Relaxed structures: ZrTa5C6

The amount of Sc in ZrTa5C6 was varied, by putting it in place of one Ta atom (site 3 of 3) in cells of 36 and 12 atoms. In each cell the atoms and the lattice relaxed.

Sc substituting for Ta (site 3 of 3) in ZrTa5C6 (P-3m1), 6.67% Sc, relaxed in r2SCAN (VASP):
{"group": "P-31m", "cell": {"a": 5.522, "c": 15.635}, "sites": [["C", "2e", 0, 0, 0.2521], ["C", "4h", "1/3", "2/3", 0.2537], ["C", "6k", 0, 0.3334, 0.9095], ["C", "6k", 0, 0.3376, 0.4164], ["Sc", "1b", 0, 0, 0.5], ["Ta", "2d", "1/3", "2/3", 0.5], ["Ta", "6k", 0, 0.3294, 0.6652], ["Ta", "6k", 0, 0.3325, 0.1709], ["Zr", "1a", 0, 0, 0], ["Zr", "2c", "1/3", "2/3", 0]]}

Sc substituting for Ta (site 3 of 3) in ZrTa5C6 (P-3m1), 6.67% Sc, relaxed in PBE (GPAW):
{"group": "P-31m", "cell": {"a": 5.53, "c": 15.657}, "sites": [["C", "2e", 0, 0, 0.252], ["C", "4h", "1/3", "2/3", 0.2535], ["C", "6k", 0, 0.3334, 0.9101], ["C", "6k", 0, 0.3368, 0.4165], ["Sc", "1b", 0, 0, 0.5], ["Ta", "2d", "1/3", "2/3", 0.5], ["Ta", "6k", 0, 0.3299, 0.6651], ["Ta", "6k", 0, 0.333, 0.1706], ["Zr", "1a", 0, 0, 0], ["Zr", "2c", "1/3", "2/3", 0]]}

Sc substituting for Ta (site 3 of 3) in ZrTa5C6 (P-3m1), 20% Sc, relaxed in r2SCAN (VASP):
12
Lattice="3.1972 0 0 -1.5986 2.7688 0 0 0 15.7644" pbc="T T T"
Zr 0 0 0
C 1.599 0.923 1.414
Ta 0 1.846 2.665
C 0 0 3.951
Ta 1.599 0.923 5.248
C 0 1.846 6.463
Sc 0 0 7.882
C 1.599 0.923 9.301
Ta 0 1.846 10.516
C 0 0 11.814
Ta 1.599 0.923 13.1
C 0 1.846 14.351

Sc substituting for Ta (site 3 of 3) in ZrTa5C6 (P-3m1), 20% Sc, relaxed in PBE (GPAW):
12
Lattice="3.2006 0 0 -1.6003 2.7718 0 0 0 15.7711" pbc="T T T"
Zr 0 0 0
C 1.6 0.924 1.407
Ta 0 1.848 2.665
C 0 0 3.954
Ta 1.6 0.924 5.254
C 0 1.848 6.478
Sc 0 0 7.886
C 1.6 0.924 9.293
Ta 0 1.848 10.517
C 0 0 11.817
Ta 1.6 0.924 13.107
C 0 1.848 14.364
